Relaxed structures: GaSb

Biaxial strain was applied to GaSb in the (110) plane. Positive strain is tensile. The atoms and the rest of the lattice relaxed, so that the only stress is the imposed one.

GaSb (F-43m), +0.8% biaxial strain in the (110) plane, relaxed in LDA (VASP):
{"group": "Imm2", "cell": {"a": 4.264, "b": 4.317, "c": 6.105}, "sites": [["Ga", "2a", 0, 0, 0.001], ["Sb", "2b", 0, 0.5, 0.249]]}

GaSb (F-43m), +1.6% biaxial strain in the (110) plane, relaxed in LDA (VASP):
{"group": "Imm2", "cell": {"a": 4.247, "b": 4.351, "c": 6.153}, "sites": [["Ga", "2a", 0, 0, 0.9982], ["Sb", "2b", 0, 0.5, 0.7518]]}

GaSb (F-43m), +2.4% biaxial strain in the (110) plane, relaxed in LDA (VASP):
{"group": "Imm2", "cell": {"a": 4.23, "b": 4.385, "c": 6.202}, "sites": [["Ga", "2a", 0, 0, 0.0025], ["Sb", "2b", 0, 0.5, 0.2475]]}

GaSb (F-43m), +2.4% biaxial strain in the (110) plane, other dimensions held, relaxed in LDA (VASP):
{"group": "Imm2", "cell": {"a": 4.282, "b": 4.385, "c": 6.202}, "sites": [["Ga", "2a", 0, 0, 0.0016], ["Sb", "2b", 0, 0.5, 0.2484]]}
